Relaxed structures: SnPtS2Se2

In SnPtS2Se2, one Sn atom in 4 was replaced by Fe, In or Sb. All runs used one cell of 24 atoms, in which the atoms and the lattice relaxed.

SnPtS2Se2 (C2), relaxed in PBEsol (doubtful: it relaxed to a cell whose proportions differ from the given one's by over 8%):
{"group": "C2", "cell": {"a": 8.347, "b": 8.073, "c": 4.942, "beta": 121.69}, "sites": [["Pt", "2b", 0, 0.7683, 0.5], ["S", "4c", 0.2397, 0.301, 0.9909], ["Se", "4c", 0.2125, 0.6523, 0.3504], ["Sn", "2a", 0, 0.0752, 0]]}

SnPtS2Se2 (C2), relaxed in r2SCAN+rVV10:
{"group": "C2", "cell": {"a": 8.341, "b": 8.3, "c": 4.98, "beta": 121.88}, "sites": [["Pt", "2b", 0, 0.7615, 0.5], ["S", "4c", 0.2393, 0.2976, 0.9898], ["Se", "4c", 0.2153, 0.6544, 0.3527], ["Sn", "2a", 0, 0.0845, 0]]}

SnPtS2Se2 (C2), relaxed in r2SCAN0:
{"group": "C2", "cell": {"a": 8.27, "b": 8.97, "c": 4.945, "beta": 121.17}, "sites": [["Pt", "2a", 0, 0.7532, 0], ["S", "4c", 0.2422, 0.2892, 0.4966], ["Se", "4c", 0.218, 0.6601, 0.8509], ["Sn", "2b", 0, 0.0982, 0.5]]}

Fe substituting for Sn in SnPtS2Se2 (C2), 1 in 4, spin-polarized, relaxed in r2SCAN:
24
Lattice="-8.2804 0 1.5372 1.5458 0 -8.9572 -3.3673 -8.2635 -3.71" pbc="T T T"
Pt -8.418 -6.126 -9.279
Se -6.172 -5.218 -9.017
S -0.595 -2.304 -8.548
Sn -2.594 -4.671 -8.189
S -4.644 -6.412 -7.817
S -4.594 -2.304 -7.83
Fe -6.735 -3.031 -7.42
S -8.825 -6.412 -7.023
Se -3.175 -1.097 -6.497
Pt -0.905 -1.944 -6.281
Se -7.297 -5.218 -5.823
Pt -5.051 -6.126 -5.561
Se -2.765 -5.326 -5.358
Se -6.774 -1.566 -4.985
S -1.336 -2.394 -4.049
Sn -3.367 -0.667 -3.71
S -5.399 -2.394 -3.371
S -5.451 -6.509 -3.298
Sn -7.507 -4.737 -2.941
S -9.564 -6.509 -2.585
Se -3.97 -5.326 -2.062
Pt -5.83 -1.944 -1.139
Se -8.241 -1.566 -0.897
Se -3.56 -1.097 -0.923

Fe substituting for Sn in SnPtS2Se2 (C2), 1 in 4, spin-polarized, relaxed in PBEsol (doubtful):
24
Lattice="-8.2042 0 1.4292 1.4474 0 -8.7816 -3.3784 -7.8062 -3.6762" pbc="T T T"
Pt -8.451 -5.862 -9.203
Se -6.243 -4.876 -8.904
S -0.673 -2.337 -8.404
Sn -2.655 -4.393 -8.067
S -4.697 -6.139 -7.747
S -4.637 -2.337 -7.73
Fe -6.757 -2.923 -7.352
S -8.816 -6.139 -6.958
Se -3.188 -0.994 -6.407
Pt -0.918 -1.825 -6.18
Se -7.27 -4.876 -5.801
Pt -5.063 -5.862 -5.502
Se -2.836 -4.945 -5.249
Se -6.741 -1.458 -5.141
S -1.347 -2.239 -3.939
Sn -3.378 -0.523 -3.676
S -5.41 -2.239 -3.414
S -5.452 -6.178 -3.243
Sn -7.48 -4.323 -2.962
S -9.509 -6.178 -2.68
Se -3.921 -4.945 -2.103
Pt -5.839 -1.825 -1.172
Se -3.568 -0.994 -0.946
Se -8.22 -1.458 -0.782

Fe substituting for Sn in SnPtS2Se2 (C2), 1 in 4, spin-polarized, relaxed in r2SCAN+rVV10:
24
Lattice="-8.2776 0 1.5104 1.5266 0 -8.9016 -3.3755 -7.9193 -3.6956" pbc="T T T"
Pt -8.447 -5.935 -9.241
Se -6.196 -5.027 -8.984
S -0.612 -2.193 -8.504
Sn -2.612 -4.448 -8.146
S -4.645 -6.214 -7.803
S -4.613 -2.193 -7.789
Fe -6.751 -2.892 -7.391
S -8.857 -6.214 -6.979
Se -3.176 -1.001 -6.463
Pt -0.91 -1.844 -6.238
Se -7.306 -5.027 -5.799
Pt -5.055 -5.935 -5.541
Se -2.791 -5.09 -5.324
Se -6.787 -1.412 -4.971
S -1.332 -2.303 -4
Sn -3.375 -0.585 -3.696
S -5.419 -2.303 -3.392
S -5.437 -6.305 -3.271
Sn -7.514 -4.538 -2.94
S -9.592 -6.305 -2.61
Se -3.96 -5.09 -2.067
Pt -5.841 -1.844 -1.153
Se -8.242 -1.412 -0.91
Se -3.575 -1.001 -0.928

Fe substituting for Sn in SnPtS2Se2 (C2), 1 in 4, spin-polarized, relaxed in r2SCAN0:
24
Lattice="-8.2135 0 1.6048 1.6052 0 -8.9644 -3.3042 -8.4973 -3.6798" pbc="T T T"
Pt -8.255 -6.258 -9.205
Se -6.006 -5.386 -8.955
S -0.566 -2.317 -8.525
Sn -2.502 -4.855 -8.162
S -4.537 -6.562 -7.756
S -4.437 -2.317 -7.799
Fe -6.608 -3.134 -7.36
S -8.68 -6.562 -6.964
Se -3.109 -1.131 -6.485
Pt -0.863 -1.993 -6.269
Se -7.21 -5.386 -5.764
Pt -4.962 -6.258 -5.514
Se -2.679 -5.493 -5.331
Se -6.667 -1.675 -4.901
S -1.307 -2.461 -4.053
Sn -3.304 -0.753 -3.68
S -5.379 -6.64 -3.267
S -5.301 -2.461 -3.307
Sn -7.411 -4.897 -2.877
S -9.443 -6.64 -2.488
Se -3.929 -5.493 -2.029
Pt -5.745 -1.993 -1.091
Se -8.154 -1.675 -0.854
Se -3.499 -1.131 -0.874

Fe substituting for Sn in SnPtS2Se2 (C2), 1 in 4, spin-polarized, relaxed in HSE06:
24
Lattice="-8.237 0 1.6228 1.624 0 -8.9918 -3.3065 -8.8006 -3.6845" pbc="T T T"
Pt -8.252 -6.407 -9.221
Se -6.012 -5.513 -8.963
S -0.555 -2.478 -8.547
Sn -2.495 -5.018 -8.18
S -4.556 -6.724 -7.757
S -4.434 -2.478 -7.814
Fe -6.613 -3.279 -7.369
S -8.67 -6.724 -6.981
Se -3.11 -1.247 -6.507
Pt -0.859 -2.127 -6.287
Se -7.214 -5.513 -5.775
Pt -4.974 -6.407 -5.517
Se -2.673 -5.663 -5.347
Se -6.679 -1.835 -4.924
S -1.32 -2.574 -4.069
Sn -3.307 -0.831 -3.685
S -5.417 -6.779 -3.274
S -5.294 -2.574 -3.3
Sn -7.425 -4.986 -2.873
S -9.433 -6.779 -2.472
Se -3.94 -5.663 -2.022
Pt -5.754 -2.127 -1.082
Se -3.503 -1.247 -0.862
Se -8.171 -1.835 -0.823

In substituting for Sn in SnPtS2Se2 (C2), 1 in 4, relaxed in r2SCAN:
24
Lattice="-8.3118 0 1.5489 1.5571 0 -8.9973 -3.3773 -8.3328 -3.7242" pbc="T T T"
Se -2.423 -5.457 -11.063
Pt -8.46 -6.307 -9.294
Se -6.163 -5.491 -9.123
S -0.565 -2.456 -8.631
Sn -2.599 -4.918 -8.223
S -4.661 -6.639 -7.869
S -4.632 -2.456 -7.815
In -6.755 -0.8 -7.448
S -8.848 -6.639 -7.028
Se -3.196 -1.27 -6.554
Pt -0.911 -2.082 -6.373
Se -7.346 -5.491 -5.773
Pt -5.05 -6.307 -5.603
Se -2.775 -5.457 -5.383
Se -6.946 -1.233 -4.639
S -1.274 -2.427 -4.097
Sn -3.377 -0.785 -3.724
S -5.481 -2.427 -3.352
S -5.4 -6.702 -3.335
Sn -7.533 -5.027 -2.95
S -9.667 -6.702 -2.565
Se -8.12 -1.233 -1.261
Pt -5.844 -2.082 -1.075
Se -3.559 -1.27 -0.894

In substituting for Sn in SnPtS2Se2 (C2), 1 in 4, relaxed in PBEsol:
24
Lattice="-8.2728 0 1.5599 1.5797 0 -8.9008 -3.3465 -7.8674 -3.6704" pbc="T T T"
Pt -8.386 -6.037 -9.152
Se -6.123 -5.138 -8.976
S -0.506 -2.375 -8.548
Sn -2.557 -4.53 -8.121
S -4.596 -6.327 -7.79
S -4.607 -2.375 -7.694
In -6.693 -0.66 -7.341
S -8.79 -6.327 -6.892
Se -3.134 -1.156 -6.497
Pt -0.882 -2.067 -6.29
Se -7.263 -5.138 -5.706
Pt -5 -6.037 -5.53
Se -2.761 -5.099 -5.29
Se -6.914 -1.138 -4.539
S -1.273 -2.361 -4.017
Sn -3.347 -0.613 -3.67
S -5.372 -6.372 -3.266
S -5.42 -2.361 -3.324
Sn -7.483 -4.597 -2.89
S -9.594 -6.372 -2.515
Se -3.932 -5.099 -2.051
Se -8.052 -1.138 -1.242
Pt -5.811 -2.067 -1.051
Se -3.559 -1.156 -0.844

In substituting for Sn in SnPtS2Se2 (C2), 1 in 4, relaxed in r2SCAN+rVV10:
24
Lattice="-8.2879 0 1.5216 1.5348 0 -8.9343 -3.3766 -8.018 -3.7064" pbc="T T T"
Se -2.435 -5.218 -10.999
Pt -8.461 -6.1 -9.244
Se -6.175 -5.254 -9.068
S -0.561 -2.392 -8.599
Sn -2.609 -4.673 -8.174
S -4.659 -6.42 -7.853
S -4.657 -2.392 -7.748
In -6.753 -0.709 -7.413
S -8.847 -6.42 -6.972
Se -3.194 -1.199 -6.525
Pt -0.92 -2.049 -6.332
Se -7.331 -5.254 -5.758
Pt -5.046 -6.1 -5.582
Se -2.783 -5.218 -5.348
Se -6.942 -1.175 -4.62
S -1.288 -2.383 -4.048
Sn -3.377 -0.704 -3.706
S -5.465 -2.383 -3.365
S -5.391 -6.481 -3.307
Sn -7.521 -4.773 -2.946
S -9.65 -6.481 -2.584
Se -8.099 -1.175 -1.271
Pt -5.833 -2.049 -1.081
Se -3.559 -1.199 -0.888

In substituting for Sn in SnPtS2Se2 (C2), 1 in 4, relaxed in HSE06:
24
Lattice="-8.2954 0 1.6003 1.6119 0 -8.9853 -3.3418 -8.5938 -3.6925" pbc="T T T"
Se -2.348 -5.661 -11.034
Pt -8.37 -6.502 -9.216
Se -6.077 -5.693 -9.047
S -0.505 -2.504 -8.6
Sn -2.536 -5.09 -8.185
S -4.586 -6.816 -7.81
S -4.567 -2.504 -7.771
In -6.684 -0.857 -7.385
S -8.782 -6.816 -6.96
Se -3.142 -1.337 -6.526
Pt -0.863 -2.137 -6.351
Se -7.29 -5.693 -5.723
Pt -4.997 -6.502 -5.554
Se -2.724 -5.661 -5.336
Se -6.89 -1.282 -4.556
S -1.246 -2.456 -4.085
Sn -3.342 -0.808 -3.692
S -5.367 -6.889 -3.296
S -5.437 -2.456 -3.3
Sn -7.489 -5.224 -2.892
S -9.612 -6.889 -2.489
Se -8.088 -1.282 -1.229
Pt -5.82 -2.137 -1.034
Se -3.541 -1.337 -0.859

Sb substituting for Sn in SnPtS2Se2 (C2), 1 in 4, relaxed in r2SCAN:
24
Lattice="-8.1808 0 1.4723 1.4451 0 -9.0184 -3.3678 -8.6934 -3.7731" pbc="T T T"
Se -2.504 -5.725 -11.133
Pt -8.417 -6.565 -9.437
Se -6.132 -5.727 -9.206
S -0.57 -2.404 -8.698
Sn -2.645 -5.205 -8.282
S -4.648 -6.906 -7.919
S -4.72 -2.404 -7.866
Sb -6.736 -0.845 -7.546
S -8.823 -6.906 -7.173
Se -3.243 -1.207 -6.626
Pt -1.01 -2.151 -6.447
Se -7.34 -5.727 -5.887
Pt -5.055 -6.565 -5.655
Se -2.787 -5.725 -5.432
Se -6.839 -1.537 -4.808
S -1.433 -2.626 -4.228
Sn -3.368 -0.88 -3.773
S -5.437 -6.911 -3.381
S -5.303 -2.626 -3.318
Sn -7.458 -5.183 -3.037
S -9.48 -6.911 -2.693
Se -8.077 -1.537 -1.266
Pt -5.726 -2.151 -1.099
Se -3.493 -1.207 -0.92

Sb substituting for Sn in SnPtS2Se2 (C2), 1 in 4, relaxed in PBEsol:
24
Lattice="-8.1467 0 1.4827 1.4707 0 -8.9065 -3.338 -8.0318 -3.7119" pbc="T T T"
Se -2.422 -5.232 -11.002
Pt -8.343 -6.179 -9.292
Se -6.093 -5.249 -9.045
S -0.497 -2.298 -8.612
Sn -2.603 -4.651 -8.165
S -4.578 -6.446 -7.818
S -4.708 -2.298 -7.719
Sb -6.676 -0.592 -7.424
S -8.774 -6.446 -7.03
Se -3.17 -1.103 -6.553
Pt -0.958 -2.101 -6.363
Se -7.259 -5.249 -5.803
Pt -5.009 -6.179 -5.555
Se -2.783 -5.232 -5.329
Se -6.802 -1.332 -4.679
S -1.402 -2.505 -4.134
Sn -3.338 -0.677 -3.712
S -5.415 -6.456 -3.283
S -5.274 -2.505 -3.29
Sn -7.411 -4.628 -2.971
S -9.408 -6.456 -2.658
Se -8.021 -1.332 -1.262
Pt -5.718 -2.101 -1.061
Se -3.506 -1.103 -0.871

Sb substituting for Sn in SnPtS2Se2 (C2), 1 in 4, relaxed in r2SCAN+rVV10:
24
Lattice="-8.1583 0 1.4454 1.4231 0 -8.9542 -3.3676 -8.2509 -3.7544" pbc="T T T"
Se -2.507 -5.399 -11.067
Pt -8.414 -6.274 -9.393
Se -6.14 -5.4 -9.151
S -0.56 -2.339 -8.666
Sn -2.656 -4.862 -8.232
S -4.645 -6.592 -7.895
S -4.752 -2.339 -7.797
Sb -6.735 -0.712 -7.509
S -8.826 -6.592 -7.122
Se -3.241 -1.149 -6.593
Pt -1.007 -2.095 -6.409
Se -7.331 -5.4 -5.866
Pt -5.057 -6.274 -5.625
Se -2.805 -5.399 -5.396
Se -6.838 -1.402 -4.774
S -1.428 -2.54 -4.18
Sn -3.368 -0.78 -3.754
S -5.437 -6.596 -3.341
S -5.307 -2.54 -3.329
Sn -7.447 -4.833 -3.032
S -9.457 -6.596 -2.722
Se -8.056 -1.402 -1.29
Pt -5.728 -2.095 -1.1
Se -3.494 -1.149 -0.916

Sb substituting for Sn in SnPtS2Se2 (C2), 1 in 4, relaxed in HSE06:
24
Lattice="-8.12 0 1.5206 1.4871 0 -9.0216 -3.3165 -9.2531 -3.7505" pbc="T T T"
Se -2.44 -6.132 -11.124
Pt -8.292 -6.959 -9.377
Se -6.009 -6.143 -9.151
S -0.513 -2.501 -8.671
Sn -2.573 -5.618 -8.261
S -4.559 -7.309 -7.877
S -4.632 -2.501 -7.851
Sb -6.633 -0.987 -7.501
S -8.707 -7.309 -7.125
Se -3.192 -1.299 -6.618
Pt -0.967 -2.242 -6.433
Se -7.256 -6.143 -5.851
Pt -4.974 -6.959 -5.625
Se -2.706 -6.132 -5.398
Se -6.719 -1.697 -4.766
S -1.413 -2.711 -4.23
Sn -3.316 -0.958 -3.75
S -5.372 -7.313 -3.366
S -5.22 -2.711 -3.271
Sn -7.376 -5.607 -2.99
S -9.381 -7.313 -2.615
Se -8.034 -1.697 -1.214
Pt -5.666 -2.242 -1.068
Se -3.441 -1.299 -0.883
